Relaxed structures: Se

The crystal structure of Se at 1.5 GPa was changed from P3121 to Pmc21, C2/m or P3221. The composition was held, and the atoms and the lattice relaxed at 1.5 GPa within each structure's symmetry.

Se (Pmc21), at 1.5 GPa, relaxed in PBE+D3(BJ) (VASP):
{"group": "Pmc2_1", "cell": {"a": 2.778, "b": 4.026, "c": 7.742}, "sites": [["Se", "2b", 0.5, 0.0319, 0.5079], ["Se", "2b", 0.5, 0.4672, 0.2621]]}

Se (C2/m), at 1.5 GPa, relaxed in PBE+D3(BJ) (VASP):
{"group": "C2/m", "cell": {"a": 6.654, "b": 3.76, "c": 5.173, "beta": 90.99}, "sites": [["Se", "2a", 0, 0, 0], ["Se", "4i", 0.1896, 0.5, 0.6609]]}

Se (P3221), at 1.5 GPa, relaxed in PBE+D3(BJ) (VASP):
{"group": "P3_221", "cell": {"a": 3.948, "c": 5.15}, "sites": [["Se", "3a", 0, 0.2568, "1/3"]]}
